Relaxed structures: In4GaSb5

In In4GaSb5, a fraction x of the Ga atoms was replaced by Al. Every composition used one cell of 20 atoms with 2 of these sites, and the atoms and the lattice relaxed.

In4GaSb5 (Cm), relaxed in r2SCAN (VASP):
{"group": "Cm", "cell": {"a": 7.927, "b": 22.875, "c": 4.578, "beta": 125.27}, "sites": [["Ga", "2a", 0.4976, 0.5, 0.9977], ["In", "4b", 0.002, 0.1974, 0.002], ["In", "4b", 0.499, 0.0968, 0.9991], ["Sb", "2a", 0.2239, 0, 0.7238], ["Sb", "4b", 0.2565, 0.4054, 0.7564], ["Sb", "4b", 0.2568, 0.2, 0.7568]]}

In4GaSb5 (Cm), relaxed in PBE (GPAW):
{"group": "Cm", "cell": {"a": 8.001, "b": 23.073, "c": 4.617, "beta": 125.23}, "sites": [["Ga", "2a", 0.4979, 0.5, 0.9979], ["In", "4b", 0.0019, 0.1976, 0.002], ["In", "4b", 0.4991, 0.0969, 0.9992], ["Sb", "2a", 0.2251, 0, 0.725], ["Sb", "4b", 0.2561, 0.4051, 0.7561], ["Sb", "4b", 0.2564, 0.1999, 0.7564]]}

In8AlGaSb10 (Cm), relaxed in PBE (GPAW):
{"group": "Cm", "cell": {"a": 7.999, "b": 23.076, "c": 8.0, "beta": 109.53}, "sites": [["Al", "2a", 0.0008, 0, 0.9992], ["Ga", "2a", 0.0012, 0.5, 0.4988], ["In", "4b", 0.0003, 0.4031, 0.9994], ["In", "4b", 0.0007, 0.0969, 0.4997], ["In", "4b", 0.4992, 0.1976, 0.5009], ["In", "4b", 0.4993, 0.3023, 0.0009], ["Sb", "2a", 0.1373, 0.5, 0.8622], ["Sb", "2a", 0.1377, 0, 0.3626], ["Sb", "4b", 0.1217, 0.0948, 0.8783], ["Sb", "4b", 0.1217, 0.1999, 0.3782], ["Sb", "4b", 0.1218, 0.3001, 0.8782], ["Sb", "4b", 0.1219, 0.4051, 0.378]]}

In4AlSb5 (Cm), relaxed in r2SCAN (VASP):
{"group": "Cm", "cell": {"a": 7.932, "b": 22.895, "c": 4.583, "beta": 125.29}, "sites": [["Al", "2a", 0.0013, 0, 0.0014], ["In", "4b", 0.0007, 0.4029, 0.0006], ["In", "4b", 0.4985, 0.3023, 0.9985], ["Sb", "2a", 0.2748, 0.5, 0.275], ["Sb", "4b", 0.2437, 0.0949, 0.2437], ["Sb", "4b", 0.244, 0.3001, 0.244]]}

In4AlSb5 (Cm), relaxed in PBE (GPAW):
{"group": "Cm", "cell": {"a": 7.997, "b": 23.08, "c": 4.614, "beta": 125.23}, "sites": [["Al", "2a", 0.0016, 0, 0.0016], ["In", "4b", 0.0009, 0.403, 0.0009], ["In", "4b", 0.4987, 0.3023, 0.9986], ["Sb", "2a", 0.2753, 0.5, 0.2755], ["Sb", "4b", 0.2434, 0.0948, 0.2434], ["Sb", "4b", 0.2436, 0.3001, 0.2436]]}
